Relaxed structures: Al8P5As3

The amount of Si in Al8P5As3 was varied, by putting it in place of one As atom (site 2 of 2) in cells of 64 and 32 atoms. In each cell the atoms and the lattice relaxed.

Si substituting for As (site 2 of 2) in Al8P5As3 (Cm), 8.33% Si, relaxed in r2SCAN:
64
Lattice="-0.001 -7.8133 6.796 0.001 -7.8133 -6.796 12.907 0 -0.0019" pbc="T T T"
Al 0.044 -7.813 -4.586
P 2.439 -7.813 -4.543
Al 6.468 -7.813 -4.523
P 8.863 -7.813 -4.546
Al 3.203 -11.722 -2.321
As 5.641 -11.719 -2.299
Al 9.7 -11.733 -2.31
P 12.086 -11.735 -2.278
Al 3.245 -7.813 -2.313
P 5.634 -7.813 -2.283
Al 9.654 -7.813 -2.321
As 12.094 -7.813 -2.292
Al 3.203 -3.905 -2.321
As 5.641 -3.908 -2.299
Al 9.7 -3.894 -2.31
P 12.086 -3.891 -2.278
As 2.411 -13.67 -1.107
Al 6.397 -13.713 -1.107
As 8.842 -13.677 -1.114
Al 12.862 -13.672 -1.099
As 2.403 -9.767 -1.118
As 8.862 -9.771 -1.118
Al 12.859 -9.816 -1.106
Al 6.409 -9.729 -1.112
As 2.403 -5.86 -1.118
Al 6.409 -5.898 -1.112
As 8.862 -5.855 -1.118
Al 12.859 -5.81 -1.106
As 2.411 -1.957 -1.107
Al 12.862 -1.955 -1.099
Al 6.397 -1.913 -1.107
As 8.842 -1.95 -1.114
P 5.654 -9.764 1.142
P 12.106 -9.772 1.14
P 5.654 -5.863 1.142
P 12.106 -5.855 1.14
Al 3.265 -13.667 1.183
P 5.653 -13.683 1.153
Al 9.717 -13.677 1.172
P 12.106 -13.656 1.163
Al 3.267 -9.774 1.175
Al 9.717 -9.752 1.181
Al 3.267 -5.853 1.175
Al 9.717 -5.875 1.181
Al 3.265 -1.96 1.183
P 12.106 -1.97 1.163
P 5.653 -1.944 1.153
Al 9.717 -1.949 1.172
Al 6.507 -11.72 2.207
Al 0.057 -7.813 2.237
P 2.456 -7.813 2.237
P 8.838 -7.813 2.247
Al 6.507 -3.907 2.207
Al 0.006 -11.707 2.279
P 2.403 -11.717 2.252
P 8.898 -11.717 2.251
Al 6.456 -7.813 2.265
Al 0.006 -3.919 2.279
P 2.403 -3.91 2.252
P 8.898 -3.909 2.251
Al 3.24 -7.813 4.48
P 5.627 -7.813 4.509
Al 9.69 -7.813 4.466
Si 12.086 -7.813 4.484

Si substituting for As (site 2 of 2) in Al8P5As3 (Cm), 16.7% Si, relaxed in r2SCAN:
32
Lattice="0 7.7845 0 -6.4607 -3.8923 6.8158 6.4634 -3.8923 6.8183" pbc="T T T"
P -0.804 1.954 1.162
P -0.804 5.831 1.162
Al 0.053 0 2.224
Al 0.004 3.892 2.285
Al -3.256 0 4.483
As -0.816 0 4.514
Al 3.248 0 4.503
Al -3.215 3.892 4.487
P -0.828 3.892 4.523
Al 3.231 3.892 4.473
Al -0.055 -1.988 5.708
As -4.045 -1.944 5.711
As 2.395 -1.948 5.7
As -4.045 1.944 5.711
As 2.395 1.948 5.7
Al -0.055 1.988 5.708
P -0.798 -1.957 7.962
Al 3.27 -1.956 7.989
Al -3.186 -1.936 8.006
Al -3.186 1.936 8.006
P -0.798 1.957 7.962
Al 3.27 1.956 7.989
Al 0.063 0 9.044
P -4.014 -3.892 9.083
Al 0.008 -3.892 9.098
P 2.407 -3.892 9.079
P -4.074 0 9.07
P 2.461 0 9.064
P -0.822 -3.892 11.347
Si -0.826 0 11.294
Al -0.031 -5.828 12.548
Al -0.031 -1.956 12.548

Si substituting for As (site 2 of 2) in Al8P5As3 (Cm), 16.7% Si, relaxed in PBEsol:
32
Lattice="0 7.7698 0 -6.4493 -3.8849 6.81 6.4495 -3.8849 6.8101" pbc="T T T"
P -0.801 1.95 1.163
P -0.801 5.82 1.163
Al 0.058 0 2.217
Al 0 3.885 2.284
Al -3.253 0 4.474
As -0.814 0 4.505
Al 3.244 0 4.494
Al -3.212 3.885 4.48
P -0.83 3.885 4.516
Al 3.229 3.885 4.463
Al -0.063 -1.987 5.705
As -4.042 -1.939 5.71
As 2.388 -1.945 5.695
As -4.042 1.939 5.71
As 2.388 1.945 5.695
Al -0.063 1.987 5.705
P -0.795 -1.952 7.957
Al 3.266 -1.954 7.981
Al -3.177 -1.93 8.002
Al -3.177 1.93 8.002
P -0.795 1.952 7.957
Al 3.266 1.954 7.981
Al 0.068 0 9.034
P -4.003 -3.885 9.071
Al 0.004 -3.885 9.091
P 2.397 -3.885 9.065
P -4.071 0 9.062
P 2.459 0 9.05
P -0.82 -3.885 11.336
Si -0.82 0 11.28
Al -0.042 -5.818 12.534
Al -0.042 -1.952 12.534

Si substituting for As (site 2 of 2) in Al8P5As3 (Cm), 16.7% Si, relaxed in HSE06:
32
Lattice="0 7.7938 0 -6.4594 -3.8969 6.8112 6.4565 -3.8969 6.8085" pbc="T T T"
P -0.803 1.956 1.161
P -0.803 5.838 1.161
Al 0.056 0 2.216
Al 0.002 3.897 2.281
Al -3.258 0 4.482
As -0.817 0 4.506
Al 3.241 0 4.5
Al -3.217 3.897 4.487
P -0.83 3.897 4.52
Al 3.222 3.897 4.474
Al -0.06 -1.991 5.7
As -4.044 -1.946 5.707
As 2.391 -1.95 5.694
As -4.044 1.946 5.707
As 2.391 1.95 5.694
Al -0.06 1.991 5.7
P -0.801 -1.956 7.956
Al 3.265 -1.959 7.983
Al -3.187 -1.937 8.005
Al -3.187 1.937 8.005
P -0.801 1.956 7.956
Al 3.265 1.959 7.983
Al 0.068 0 9.028
P -4.011 -3.897 9.074
Al 0.004 -3.897 9.083
P 2.401 -3.897 9.067
P -4.075 0 9.064
P 2.461 0 9.052
P -0.828 -3.897 11.33
Si -0.834 0 11.276
Al -0.037 -5.829 12.533
Al -0.037 -1.964 12.533
